Relaxed structures: GeBiSbTe4

In a sheet of GeBiSbTe4, every Te atom was replaced by S or Se. Each began in the structure of GeBiSbTe4, and the atoms and the in-plane lattice relaxed within its symmetry.

A sheet of GeBiSbS4, relaxed in PBEsol (Quantum ESPRESSO):
7
Lattice="1.9277 3.3388 0 -3.8553 0 0 0 0 22.6898" pbc="T T F"
S 0 0 6.418
Bi -1.928 1.113 7.94
S 0 2.226 9.864
Sb 0 0 11.661
S -1.928 1.113 13.139
Ge 0 2.226 15.167
S 0 0 16.299

A sheet of GeBiSbSe4, relaxed in PBEsol (Quantum ESPRESSO):
7
Lattice="1.9922 3.4506 0 -3.9844 0 0 0 0 23.1959" pbc="T T F"
Se 0 0 6.419
Bi -1.992 1.15 8.053
Se 0 2.3 10.048
Sb 0 0 11.919
Se -1.992 1.15 13.507
Ge 0 2.3 15.558
Se 0 0 16.809
